Hexagonal RbCsSc2S4 from first principles

This crystal was built from RbKSc2S4 (P-6m2) by replacing K by Cs.

The geometry is from r2SCAN (our DFT code, 500 eV cutoff) under symmetry constraints. Single-point runs followed with the hybrid HSE06 (Quantum ESPRESSO). Values from PBEsol (our DFT code) follow a separate relaxation.

Computing times, on virtual CPUs of a shared AMD EPYC server
Method | k-points | One run
r2SCAN (our DFT code) | 8×8×2 | 36 s on 1 CPU
PBEsol (our DFT code) | 8×8×2 | 19 s on 1 CPU
TPSS (Quantum ESPRESSO) | 8×8×2 | not given
HLE17 (VASP) | 8×8×2 | not given
HSE06 (Quantum ESPRESSO) | 4×4×1 | not given
DSH (VASP) | 4×4×1 | not given
RPA@r2SCAN (VASP) | n/a | not given
HSE06+BSE (VASP) | 9×9×2 | not given
One run is the wall time to compute the 8-atom cell from scratch, at fixed geometry with those k-points, plus any analysis of its bands, orbitals and charges, which differs between methods. One run of DSH (VASP) leaves out the run for its permittivity. The time of a method with +BSE in its name includes its semilocal bands and screening, but not the run whose gap it borrows. The RPA's time for a cell covers about twenty starts of its program, on the primitive cell and several k-meshes, which count as one run.

The formation energy's elemental references include the S8 molecule.

data_RbCsSc2S4
_symmetry_space_group_name_H-M 'P-6m2'
_symmetry_Int_Tables_number 187
_cell_length_a 3.863
_cell_length_b 3.863
_cell_length_c 15.533
_cell_angle_alpha 90
_cell_angle_beta 90
_cell_angle_gamma 120
loop_
_atom_site_label
_atom_site_fract_x
_atom_site_fract_y
_atom_site_fract_z
S1 0.6667 0.3333 0.3328
S2 0 0 0.1543
Cs1 0 0 0.5
Sc1 0.3333 0.6667 0.2436
Rb1 0.6667 0.3333 0

Rb has 6 S at 3.27 Å; Sc has 6 S at 2.63 Å.

Property | r2SCAN | HSE06 | PBEsol
Band gap (eV) | 2.10 | 2.72 | 1.59
Formation energy (eV/atom) | −2.013 | n/a | −1.784
Volume per atom (Å³) | 25.09 | n/a | 24.12
Mean static permittivity | 13.4 | n/a | 14.6
Bulk modulus (GPa) | n/a | n/a | 51
Harmonic-mean electron mass (m_e) | 0.636 | n/a | 0.575

In r2SCAN the gap is indirect; the valence edge is mainly S p; the conduction edge is mainly Sc d. HLE17 in the program VASP disagrees on the harmonic-mean electron mass, giving 1.005 m_e. The hybrid DSH in the program VASP disagrees on the band gap, giving 3.53 eV. Excitons were added by the Bethe-Salpeter equation (HSE06+BSE, in VASP), on r2SCAN bands moved rigidly to the gap of HSE06. In tests, such excitons' binding energies lay 10 to 90% above those of published calculations. The ions are held still. In a polar crystal their screening weakens the real binding, at times severalfold if it is well under 1 eV. The equation's k-mesh and limited bands can put its refractive index 5% off, or 10% near the absorption edge. HSE06's gap is often 1 to 3 eV too narrow in a wide-gap crystal, and about 1 eV in a thin film, which puts the excitons too low by as much, and an index up to 15% too high. In HSE06+BSE, the lowest direct exciton's binding energy is 0.58 eV, the lowest bright exciton's energy is 3.02 eV and the mean refractive index at 589 nm is 2.63. The binding energy counts from the smallest direct gap, and that exciton is dark or weak.

At 0 K, r2SCAN finds no imaginary vibration at the zone centre. The RPA's numerical error is about 5 meV per atom in a crystal with a clear gap and 15 in one without, or at times three times that, so it doesn't resolve smaller differences. In RPA@r2SCAN (VASP), at the r2SCAN geometry, this crystal's formation energy from the elements is −2.068 eV/atom.